Relaxed structures: Si2CN4

Films of Si2CN4 with (100) faces were cut to different thicknesses. Each has the bulk's composition, and bare surfaces. Indices refer to the conventional cell of the ordered crystal (Aea2). The in-plane lattice was held at the bulk's, and all atoms relaxed.

Si2CN4 (Aea2), relaxed in PBEsol (VASP):
{"group": "Aea2", "cell": {"a": 5.502, "b": 13.977, "c": 4.866}, "sites": [["C", "4a", 0, 0, 0.9832], ["N", "8b", 0.0343, 0.0855, 0.9885], ["N", "8b", 0.1263, 0.229, 0.5902], ["Si", "8b", 0.0978, 0.2025, 0.9356]]}

The (100) surface of Si2CN4 (Aea2), 5.5 Å film, relaxed in PBEsol (VASP):
14
Lattice="7.4002 0 0 -1.6001 4.5958 0 0 0 17.1401" pbc="T T F"
N 2.377 2.927 6.468
N 1.166 0.317 6.8
Si 2.428 1.389 6.979
C 0 0.05 7.074
N 4.677 4.336 7.362
Si 3.034 3.919 7.644
N 3.738 0.794 7.903
N 2.937 3.092 9.237
Si 3.834 1.621 9.496
N 5.477 2.038 9.778
C -0.8 2.348 10.066
Si 1.628 3.687 10.161
N 0.366 2.615 10.34
N 3.177 0.629 10.672

The (100) surface of Si2CN4 (Aea2), 8.3 Å film, relaxed in PBEsol (VASP):
21
Lattice="7.4002 0 0 -1.6001 4.5958 0 0 0 19.8908" pbc="T T F"
N 2.001 2.825 6.55
N 0.931 0.154 6.874
Si 2.135 1.288 7.036
C 5.531 4.526 7.014
N 4.373 4.247 7.155
Si 2.766 3.843 7.633
N 3.516 0.747 7.9
N 2.886 3.115 9.241
Si 3.813 1.656 9.377
N 5.48 1.98 9.589
C -0.83 2.383 9.945
N 0.276 2.744 10.302
Si 1.783 3.526 10.514
N 3.203 0.649 10.65
N 2.58 2.998 11.991
Si 2.846 1.295 12.258
N 1.335 0.613 12.736
C 0.255 0.112 12.877
Si 3.327 4.279 12.854
N 4.975 4.139 13.017
N 4.078 0.972 13.341

The (100) surface of Si2CN4 (Aea2), 11.0 Å film, relaxed in PBEsol (VASP):
28
Lattice="7.4002 0 0 -1.6001 4.5958 0 0 0 22.6414" pbc="T T F"
N 2.132 2.869 6.564
N 1.065 0.194 6.845
Si 2.266 1.328 7.035
C 5.663 4.577 6.981
N 4.5 4.311 7.112
Si 2.91 3.894 7.629
N 3.641 0.787 7.905
N 3.067 3.185 9.244
Si 3.958 1.707 9.372
N 5.625 1.989 9.555
C -0.681 2.425 9.854
N 0.431 2.815 10.14
Si 1.923 3.579 10.481
N 3.338 0.698 10.647
N 2.538 2.996 11.995
Si 2.723 1.281 12.161
N 1.231 0.517 12.501
C 0.119 0.127 12.787
N 4.825 4.287 13.086
Si 3.158 4.005 13.269
N 3.867 0.887 13.397
N 2.841 3.085 14.736
Si 3.71 1.596 15.012
N 5.3 2.013 15.529
Si 1.466 3.626 15.606
C 6.463 2.279 15.66
N 0.265 2.492 15.796
N 2.932 0.571 16.077

The (100) surface of Si2CN4 (Aea2), 13.8 Å film, relaxed in PBEsol (VASP):
35
Lattice="7.4002 0 0 -1.6001 4.5958 0 0 0 25.3921" pbc="T T F"
N 1.918 2.793 6.573
N 0.857 0.117 6.859
Si 2.057 1.253 7.043
C 5.454 4.501 6.986
N 4.29 4.235 7.108
Si 2.702 3.82 7.632
N 3.434 0.714 7.909
N 2.867 3.113 9.248
Si 3.767 1.641 9.367
N 5.435 1.935 9.52
C 6.522 2.371 9.843
N 0.228 2.765 10.148
Si 1.727 3.514 10.487
N 3.171 0.637 10.655
N 2.331 2.931 12.006
Si 2.572 1.228 12.172
N 1.124 0.426 12.546
C -0.02 0.057 12.696
N 4.655 4.232 12.847
Si 3.021 3.96 13.22
N 3.753 0.85 13.386
N 2.919 3.125 14.737
Si 3.864 1.681 14.905
N 5.504 2.025 15.244
C -0.785 2.404 15.549
N 0.339 2.737 15.872
Si 1.828 3.542 16.025
N 3.22 0.66 16.145
N 2.665 3.022 17.483
Si 2.91 1.316 17.76
N 1.407 0.655 18.284
Si 3.41 4.3 18.349
C 0.331 0.141 18.406
N 5.056 4.155 18.534
N 4.162 0.998 18.819
